Relaxed structures: Mn2Ge

In Mn2Ge, one Ge atom in 12 was replaced by Si, Ga or Sb. All runs used one cell of 36 atoms, in which the atoms and the lattice relaxed.

Si substituting for Ge in Mn2Ge (P63/mmc), 1 in 12, spin-polarized, relaxed in PBEsol:
{"group": "P-62m", "cell": {"a": 7.101, "c": 9.939}, "sites": [["Ge", "1b", 0, 0, 0.5], ["Ge", "2c", "1/3", "2/3", 0], ["Ge", "2d", "1/3", "2/3", 0.5], ["Ge", "6i", 0, 0.6671, 0.2511], ["Mn", "2e", 0, 0, 0.2391], ["Mn", "3f", 0, 0.6732, 0], ["Mn", "3g", 0, 0.6654, 0.5], ["Mn", "4h", "1/3", "2/3", 0.2497], ["Mn", "6i", 0, 0.3318, 0.1244], ["Mn", "6i", 0, 0.3323, 0.375], ["Si", "1a", 0, 0, 0]]}

Si substituting for Ge in Mn2Ge (P63/mmc), 1 in 12, spin-polarized, relaxed in r2SCAN (doubtful):
{"group": "P-62m", "cell": {"a": 7.331, "c": 10.534}, "sites": [["Ge", "1b", 0, 0, 0.5], ["Ge", "2c", "1/3", "2/3", 0], ["Ge", "2d", "1/3", "2/3", 0.5], ["Ge", "6i", 0, 0.6666, 0.2498], ["Mn", "2e", 0, 0, 0.2441], ["Mn", "3f", 0, 0.6707, 0], ["Mn", "3g", 0, 0.6663, 0.5], ["Mn", "4h", "1/3", "2/3", 0.2502], ["Mn", "6i", 0, 0.331, 0.124], ["Mn", "6i", 0, 0.3325, 0.3745], ["Si", "1a", 0, 0, 0]]}

Ga substituting for Ge in Mn2Ge (P63/mmc), 1 in 12, spin-polarized, relaxed in PBEsol:
{"group": "P-62m", "cell": {"a": 7.123, "c": 9.963}, "sites": [["Ga", "1a", 0, 0, 0], ["Ge", "1b", 0, 0, 0.5], ["Ge", "2c", "1/3", "2/3", 0], ["Ge", "2d", "1/3", "2/3", 0.5], ["Ge", "6i", 0, 0.6674, 0.249], ["Mn", "2e", 0, 0, 0.2536], ["Mn", "3f", 0, 0.6647, 0], ["Mn", "3g", 0, 0.6672, 0.5], ["Mn", "4h", "1/3", "2/3", 0.2499], ["Mn", "6i", 0, 0.3337, 0.375], ["Mn", "6i", 0, 0.3343, 0.125]]}

Ga substituting for Ge in Mn2Ge (P63/mmc), 1 in 12, spin-polarized, relaxed in r2SCAN (doubtful):
{"group": "P-62m", "cell": {"a": 7.358, "c": 10.556}, "sites": [["Ga", "1a", 0, 0, 0], ["Ge", "1b", 0, 0, 0.5], ["Ge", "2c", "1/3", "2/3", 0], ["Ge", "2d", "1/3", "2/3", 0.5], ["Ge", "6i", 0, 0.6673, 0.2491], ["Mn", "2e", 0, 0, 0.2524], ["Mn", "3f", 0, 0.6653, 0], ["Mn", "3g", 0, 0.6668, 0.5], ["Mn", "4h", "1/3", "2/3", 0.2499], ["Mn", "6i", 0, 0.3328, 0.1255], ["Mn", "6i", 0, 0.3338, 0.3753]]}

Sb substituting for Ge in Mn2Ge (P63/mmc), 1 in 12, spin-polarized, relaxed in PBEsol:
{"group": "P-62m", "cell": {"a": 7.153, "c": 10.007}, "sites": [["Ge", "1b", 0, 0, 0.5], ["Ge", "2c", "1/3", "2/3", 0], ["Ge", "2d", "1/3", "2/3", 0.5], ["Ge", "6i", 0, 0.6678, 0.2492], ["Mn", "2e", 0, 0, 0.2644], ["Mn", "3f", 0, 0.6509, 0], ["Mn", "3g", 0, 0.6675, 0.5], ["Mn", "4h", "1/3", "2/3", 0.2509], ["Mn", "6i", 0, 0.3345, 0.3754], ["Mn", "6i", 0, 0.3353, 0.1269], ["Sb", "1a", 0, 0, 0]]}

Sb substituting for Ge in Mn2Ge (P63/mmc), 1 in 12, spin-polarized, relaxed in r2SCAN (doubtful):
{"group": "P-62m", "cell": {"a": 7.41, "c": 10.626}, "sites": [["Ge", "1b", 0, 0, 0.5], ["Ge", "2c", "1/3", "2/3", 0], ["Ge", "2d", "1/3", "2/3", 0.5], ["Ge", "6i", 0, 0.6667, 0.2511], ["Mn", "2e", 0, 0, 0.2598], ["Mn", "3f", 0, 0.6553, 0], ["Mn", "3g", 0, 0.6669, 0.5], ["Mn", "4h", "1/3", "2/3", 0.2495], ["Mn", "6i", 0, 0.3351, 0.3753], ["Mn", "6i", 0, 0.3363, 0.1264], ["Sb", "1a", 0, 0, 0]]}
